Relaxed structures: Cd2Zn6S7Se

In Cd2Zn6S7Se, every Zn atom was replaced by Mg or Hg. Each began in the structure of Cd2Zn6S7Se, and the atoms and the lattice relaxed within its symmetry.

Cd2Zn6S7Se (Cm), relaxed in PBEsol+D3(BJ) (SIESTA):
{"group": "Cm", "cell": {"a": 26.444, "b": 3.864, "c": 6.698, "beta": 104.66}, "sites": [["Cd", "2a", 0.3707, 0, 0.7035], ["Cd", "2a", 0.3734, 0.5, 0.2086], ["S", "2a", 0.0343, 0.5, 0.866], ["S", "2a", 0.1551, 0, 0.8242], ["S", "2a", 0.1558, 0.5, 0.3197], ["S", "2a", 0.2736, 0, 0.6073], ["S", "2a", 0.2757, 0.5, 0.1083], ["S", "2a", 0.4122, 0, 0.0761], ["S", "2a", 0.4127, 0.5, 0.583], ["Se", "2a", 0.0343, 0, 0.3691], ["Zn", "2a", 0.0023, 0.5, 0.1568], ["Zn", "2a", 0.003, 0, 0.6813], ["Zn", "2a", 0.1254, 0.5, 0.9586], ["Zn", "2a", 0.1293, 0, 0.4627], ["Zn", "2a", 0.2459, 0, 0.915], ["Zn", "2a", 0.2463, 0.5, 0.41]]}

Cd2Mg6S7Se (Cm), relaxed in PBEsol+D3(BJ) (SIESTA):
{"group": "Cm", "cell": {"a": 26.886, "b": 4.07, "c": 7.045, "beta": 105.19}, "sites": [["Cd", "2a", 0.3725, 0, 0.7051], ["Cd", "2a", 0.375, 0.5, 0.2095], ["Mg", "2a", 0.0006, 0.5, 0.1578], ["Mg", "2a", 0.0013, 0, 0.6775], ["Mg", "2a", 0.1263, 0.5, 0.9592], ["Mg", "2a", 0.131, 0, 0.4644], ["Mg", "2a", 0.25, 0, 0.9191], ["Mg", "2a", 0.2502, 0.5, 0.4145], ["S", "2a", 0.0317, 0.5, 0.8636], ["S", "2a", 0.1556, 0, 0.8252], ["S", "2a", 0.1563, 0.5, 0.3197], ["S", "2a", 0.2757, 0, 0.6096], ["S", "2a", 0.278, 0.5, 0.1106], ["S", "2a", 0.4065, 0, 0.0709], ["S", "2a", 0.4068, 0.5, 0.5763], ["Se", "2a", 0.0324, 0, 0.367]]}

Cd2Hg6S7Se (Cm), relaxed in PBEsol+D3(BJ) (SIESTA):
{"group": "Cm", "cell": {"a": 27.848, "b": 4.16, "c": 7.207, "beta": 104.99}, "sites": [["Cd", "2a", 0.3729, 0, 0.0381], ["Cd", "2a", 0.3765, 0.5, 0.5427], ["Hg", "2a", 0.1252, 0.5, 0.2925], ["Hg", "2a", 0.131, 0, 0.7972], ["Hg", "2a", 0.2515, 0, 0.58], ["Hg", "2a", 0.2527, 0.5, 0.0899], ["Hg", "2a", 0.4965, 0.5, 0.3202], ["Hg", "2a", 0.4979, 0, 0.8433], ["S", "2a", 0.0307, 0.5, 0.202], ["S", "2a", 0.1569, 0, 0.4865], ["S", "2a", 0.1579, 0.5, 0.9953], ["S", "2a", 0.2795, 0, 0.9442], ["S", "2a", 0.2826, 0.5, 0.4505], ["S", "2a", 0.4025, 0.5, 0.2326], ["S", "2a", 0.4036, 0, 0.7386], ["Se", "2a", 0.0321, 0, 0.6963]]}
